Relaxed structures: TaMoN

In TaMoN, every Mo atom was replaced by Al or Zr. Each began in the structure of TaMoN, and the atoms and the lattice relaxed within its symmetry.

TaAlN (P4/nmm), unstable to distortion according to a learned potential, relaxed in PBEsol (VASP):
{"group": "P4/nmm", "origin": 2, "cell": {"a": 2.931, "c": 9.065}, "sites": [["Al", "2c", 0.25, 0.25, 0.1171], ["N", "2c", 0.25, 0.25, 0.4057], ["Ta", "2c", 0.25, 0.25, 0.6522]]}
